Relaxed structures: Pt2ZnGa2

The outermost plane of Ga on both faces of a (100) film of Pt2ZnGa2 was replaced by Al, In or Sn. The film has 20 atoms in its cell. They relaxed, at the in-plane lattice that an earlier step gave it.

A (100) film of Pt2ZnGa2, about 14 Å thick (on the ordered crystal's own axes), relaxed in PBEsol:
20
Lattice="6.9433 0 0 0 3.1985 0 0 0 25.5188" pbc="T T F"
Ga 0.861 1.599 6.407
Pt 5.779 0 6.707
Zn 3.336 0 7.179
Pt 1.137 0 8.576
Ga 5.934 1.599 8.616
Ga 2.544 1.599 9.915
Pt 4.591 0 10.059
Zn 0.069 0 11.004
Pt 2.46 0 12.046
Ga 4.535 1.599 12.107
Ga 1.063 1.599 13.412
Pt 5.932 0 13.473
Zn 3.541 0 14.515
Pt 1.119 0 15.46
Ga 6.015 1.599 15.604
Pt 4.608 0 16.943
Ga 2.462 1.599 16.903
Zn 6.808 0 18.34
Pt 2.308 0 18.812
Ga 4.332 1.599 19.112

A (100) film of Pt2ZnGa2, about 14 Å thick (on the ordered crystal's own axes), relaxed in r2SCAN:
20
Lattice="6.9433 0 0 0 3.1985 0 0 0 25.5188" pbc="T T F"
Ga 0.848 1.599 6.35
Pt 5.728 0 6.645
Zn 3.224 0 6.842
Pt 1.15 0 8.545
Ga 5.923 1.599 8.544
Ga 2.593 1.599 9.857
Pt 4.644 0 10.057
Zn 0.106 0 10.987
Pt 2.477 0 12.032
Ga 4.554 1.599 12.105
Ga 1.082 1.599 13.414
Pt 5.948 0 13.487
Zn 3.577 0 14.532
Pt 1.172 0 15.462
Ga 6.065 1.599 15.662
Pt 4.621 0 16.974
Ga 2.452 1.599 16.975
Zn 6.695 0 18.677
Pt 2.256 0 18.873
Ga 4.319 1.599 19.168

A (100) film of Pt2ZnGa2, about 14 Å thick (on the ordered crystal's own axes), with Al for the outermost Ga, relaxed in PBEsol:
20
Lattice="6.9433 0 0 0 3.1985 0 0 0 25.7052" pbc="T T F"
Al 0.831 1.599 6.633
Pt 5.838 0 6.721
Zn 3.41 0 7.359
Pt 1.146 0 8.645
Ga 5.877 1.599 8.669
Ga 2.528 1.599 10.039
Pt 4.577 0 10.133
Zn 0.058 0 11.085
Pt 2.454 0 12.146
Ga 4.526 1.599 12.194
Ga 1.055 1.599 13.511
Pt 5.925 0 13.559
Zn 3.529 0 14.62
Pt 1.106 0 15.572
Ga 6 1.599 15.667
Ga 2.405 1.599 17.036
Pt 4.618 0 17.06
Zn 6.882 0 18.346
Pt 2.366 0 18.984
Al 4.303 1.599 19.072

A (100) film of Pt2ZnGa2, about 14 Å thick (on the ordered crystal's own axes), with Al for the outermost Ga, relaxed in r2SCAN:
20
Lattice="6.9433 0 0 0 3.1985 0 0 0 25.7052" pbc="T T F"
Al 0.797 1.599 6.585
Pt 5.793 0 6.666
Zn 3.311 0 7.038
Pt 1.172 0 8.595
Ga 5.854 1.599 8.607
Ga 2.582 1.599 9.981
Pt 4.632 0 10.141
Zn 0.099 0 11.061
Pt 2.466 0 12.131
Ga 4.539 1.599 12.201
Ga 1.067 1.599 13.504
Pt 5.938 0 13.575
Zn 3.571 0 14.644
Pt 1.161 0 15.564
Ga 6.054 1.599 15.724
Pt 4.644 0 17.11
Ga 2.382 1.599 17.098
Zn 6.783 0 18.667
Pt 2.321 0 19.04
Al 4.269 1.599 19.12

A (100) film of Pt2ZnGa2, about 14 Å thick (on the ordered crystal's own axes), with In for the outermost Ga, relaxed in PBEsol:
20
Lattice="6.9433 0 0 0 3.1985 0 0 0 25.7052" pbc="T T F"
In 1.002 1.599 6.235
Pt 5.72 0 6.79
Zn 3.34 0 7.421
Pt 1.101 0 8.736
Ga 5.954 1.599 8.673
Ga 2.519 1.599 10.035
Pt 4.574 0 10.105
Zn 0.04 0 11.122
Pt 2.455 0 12.15
Ga 4.539 1.599 12.166
Ga 1.067 1.599 13.539
Pt 5.927 0 13.556
Zn 3.512 0 14.584
Pt 1.103 0 15.6
Ga 5.991 1.599 15.67
Pt 4.572 0 16.969
Ga 2.483 1.599 17.033
Zn 6.812 0 18.285
Pt 2.248 0 18.915
In 4.473 1.599 19.47

A (100) film of Pt2ZnGa2, about 14 Å thick (on the ordered crystal's own axes), with In for the outermost Ga, relaxed in r2SCAN:
20
Lattice="6.9433 0 0 0 3.1985 0 0 0 25.7052" pbc="T T F"
In 0.906 1.599 6.102
Pt 5.641 0 6.752
Zn 3.219 0 7.146
Ga 5.976 1.599 8.616
Pt 1.13 0 8.701
Ga 2.579 1.599 9.982
Pt 4.638 0 10.102
Zn 0.091 0 11.107
Pt 2.489 0 12.142
Ga 4.575 1.599 12.161
Ga 1.103 1.599 13.545
Pt 5.961 0 13.563
Zn 3.563 0 14.598
Pt 1.166 0 15.603
Ga 6.051 1.599 15.723
Pt 4.602 0 17.004
Ga 2.504 1.599 17.089
Zn 6.691 0 18.559
Pt 2.17 0 18.953
In 4.378 1.599 19.603

A (100) film of Pt2ZnGa2, about 14 Å thick (on the ordered crystal's own axes), with Sn for the outermost Ga, relaxed in PBEsol:
20
Lattice="6.9433 0 0 0 3.1985 0 0 0 25.7052" pbc="T T F"
Sn 0.965 1.599 6.21
Pt 5.728 0 6.833
Zn 3.344 0 7.418
Pt 1.108 0 8.702
Ga 5.957 1.599 8.714
Ga 2.519 1.599 10.032
Pt 4.576 0 10.133
Zn 0.052 0 11.113
Pt 2.461 0 12.144
Ga 4.535 1.599 12.187
Ga 1.064 1.599 13.518
Pt 5.932 0 13.561
Zn 3.523 0 14.593
Pt 1.104 0 15.572
Ga 5.99 1.599 15.674
Pt 4.58 0 17.003
Ga 2.486 1.599 16.991
Zn 6.816 0 18.287
Pt 2.257 0 18.873
Sn 4.437 1.599 19.495

A (100) film of Pt2ZnGa2, about 14 Å thick (on the ordered crystal's own axes), with Sn for the outermost Ga, relaxed in r2SCAN:
20
Lattice="6.9433 0 0 0 3.1985 0 0 0 25.7052" pbc="T T F"
Sn 0.921 1.599 6.135
Pt 5.695 0 6.783
Zn 3.284 0 7.227
Pt 1.132 0 8.666
Ga 5.96 1.599 8.659
Ga 2.55 1.599 10.002
Pt 4.612 0 10.121
Zn 0.079 0 11.091
Pt 2.467 0 12.145
Ga 4.545 1.599 12.175
Ga 1.073 1.599 13.53
Pt 5.939 0 13.56
Zn 3.551 0 14.614
Pt 1.141 0 15.584
Ga 6.022 1.599 15.703
Pt 4.604 0 17.04
Ga 2.488 1.599 17.047
Zn 6.756 0 18.478
Pt 2.223 0 18.922
Sn 4.392 1.599 19.57
